Relaxed structures: HfO

A uniaxial stress strained HfO along [11-20]. Positive strain is tensile. The atoms and the rest of the lattice relaxed, so that the only stress is the imposed one.

HfO (P-62m), relaxed in HSE06:
{"group": "P-62m", "cell": {"a": 5.21, "c": 3.172}, "sites": [["Hf", "1a", 0, 0, 0], ["Hf", "2d", "1/3", "2/3", 0.5], ["O", "3f", 0, 0.4077, 0]]}

HfO (P-62m), -1% uniaxial strain along [11-20], relaxed in r2SCAN:
{"group": "Amm2", "cell": {"a": 3.185, "b": 9.04, "c": 5.157}, "sites": [["Hf", "2a", 0, 0, 0.999], ["Hf", "4e", 0.5, 0.1665, 0.4999], ["O", "2a", 0, 0, 0.4086], ["O", "4d", 0, 0.2039, 0.7963]]}

HfO (P-62m), -1% uniaxial strain along [11-20], relaxed in PBEsol:
{"group": "Amm2", "cell": {"a": 3.166, "b": 8.998, "c": 5.134}, "sites": [["Hf", "2a", 0, 0, 0.999], ["Hf", "4e", 0.5, 0.1665, 0.4998], ["O", "2a", 0, 0, 0.4095], ["O", "4d", 0, 0.2044, 0.7959]]}

HfO (P-62m), -1% uniaxial strain along [11-20], relaxed in HSE06:
{"group": "Amm2", "cell": {"a": 3.181, "b": 9.042, "c": 5.157}, "sites": [["Hf", "2a", 0, 0, 0.9991], ["Hf", "4e", 0.5, 0.1665, 0.4999], ["O", "2a", 0, 0, 0.4088], ["O", "4d", 0, 0.2041, 0.7961]]}

HfO (P-62m), -2% uniaxial strain along [11-20], relaxed in r2SCAN:
{"group": "Amm2", "cell": {"a": 3.195, "b": 9.059, "c": 5.105}, "sites": [["Hf", "2a", 0, 0, 0.998], ["Hf", "4e", 0.5, 0.1663, 0.4998], ["O", "2a", 0, 0, 0.4099], ["O", "4d", 0, 0.2042, 0.7963]]}

HfO (P-62m), -2% uniaxial strain along [11-20], relaxed in PBEsol:
{"group": "Amm2", "cell": {"a": 3.177, "b": 9.014, "c": 5.082}, "sites": [["Hf", "2a", 0, 0, 0.998], ["Hf", "4e", 0.5, 0.1663, 0.4997], ["O", "2a", 0, 0, 0.4109], ["O", "4d", 0, 0.2048, 0.7959]]}

HfO (P-62m), -2% uniaxial strain along [11-20], relaxed in HSE06:
{"group": "Amm2", "cell": {"a": 3.189, "b": 9.061, "c": 5.105}, "sites": [["Hf", "2a", 0, 0, 0.9981], ["Hf", "4e", 0.5, 0.1663, 0.4998], ["O", "2a", 0, 0, 0.4101], ["O", "4d", 0, 0.2043, 0.7961]]}

HfO (P-62m), -3% uniaxial strain along [11-20], relaxed in r2SCAN:
{"group": "Amm2", "cell": {"a": 3.204, "b": 9.08, "c": 5.052}, "sites": [["Hf", "2a", 0, 0, 0.9968], ["Hf", "4e", 0.5, 0.1661, 0.4996], ["O", "2a", 0, 0, 0.4113], ["O", "4d", 0, 0.2044, 0.7963]]}

HfO (P-62m), -3% uniaxial strain along [11-20], relaxed in PBEsol:
{"group": "Amm2", "cell": {"a": 3.187, "b": 9.032, "c": 5.03}, "sites": [["Hf", "2a", 0, 0, 0.9968], ["Hf", "4e", 0.5, 0.1661, 0.4995], ["O", "2a", 0, 0, 0.4124], ["O", "4d", 0, 0.2051, 0.7959]]}

HfO (P-62m), -3% uniaxial strain along [11-20], relaxed in HSE06:
{"group": "Amm2", "cell": {"a": 3.198, "b": 9.082, "c": 5.053}, "sites": [["Hf", "2a", 0, 0, 0.997], ["Hf", "4e", 0.5, 0.1661, 0.4997], ["O", "2a", 0, 0, 0.4115], ["O", "4d", 0, 0.2045, 0.7961]]}

HfO (P-62m), -3% uniaxial strain along [11-20], other dimensions held, relaxed in r2SCAN:
{"group": "Amm2", "cell": {"a": 3.176, "b": 9.022, "c": 5.052}, "sites": [["Hf", "2a", 0, 0, 0.9974], ["Hf", "4e", 0.5, 0.1662, 0.4996], ["O", "2a", 0, 0, 0.4114], ["O", "4d", 0, 0.2047, 0.796]]}

HfO (P-62m), -3% uniaxial strain along [11-20], other dimensions held, relaxed in PBEsol:
{"group": "Amm2", "cell": {"a": 3.156, "b": 8.982, "c": 5.03}, "sites": [["Hf", "2a", 0, 0, 0.9974], ["Hf", "4e", 0.5, 0.1661, 0.4995], ["O", "2a", 0, 0, 0.4124], ["O", "4d", 0, 0.2052, 0.7957]]}

HfO (P-62m), -3% uniaxial strain along [11-20], other dimensions held, relaxed in HSE06:
{"group": "Amm2", "cell": {"a": 3.173, "b": 9.023, "c": 5.053}, "sites": [["Hf", "2a", 0, 0, 0.9976], ["Hf", "4e", 0.5, 0.1661, 0.4996], ["O", "2a", 0, 0, 0.4116], ["O", "4d", 0, 0.2049, 0.7958]]}
